Relaxed structures: Ge3Si

In Ge3Si, every Si atom was replaced by C or Sn. Each began in the structure of Ge3Si, and the atoms and the lattice relaxed within its symmetry.

Ge3C (Cm), relaxed in PBE (GPAW):
{"group": "Cm", "cell": {"a": 13.392, "b": 3.647, "c": 6.41, "beta": 116.23}, "sites": [["C", "2a", 0.2264, 0, 0.5699], ["C", "2a", 0.4605, 0.5, 0.6218], ["Ge", "2a", 0.0125, 0.5, 0.8053], ["Ge", "2a", 0.0486, 0, 0.4174], ["Ge", "2a", 0.21, 0.5, 0.0455], ["Ge", "2a", 0.28, 0, 0.9173], ["Ge", "2a", 0.2842, 0.5, 0.4759], ["Ge", "2a", 0.4777, 0, 0.1468]]}

Ge3Sn (Cm), relaxed in PBE (GPAW):
{"group": "Cm", "cell": {"a": 15.654, "b": 4.232, "c": 7.316, "beta": 117.62}, "sites": [["Ge", "2a", 0.0345, 0.5, 0.8701], ["Ge", "2a", 0.2186, 0, 0.5612], ["Ge", "2a", 0.2187, 0.5, 0.0439], ["Ge", "2a", 0.2775, 0, 0.9413], ["Ge", "2a", 0.4611, 0, 0.1134], ["Ge", "2a", 0.4768, 0.5, 0.6576], ["Sn", "2a", 0.0276, 0, 0.358], ["Sn", "2a", 0.2852, 0.5, 0.4545]]}
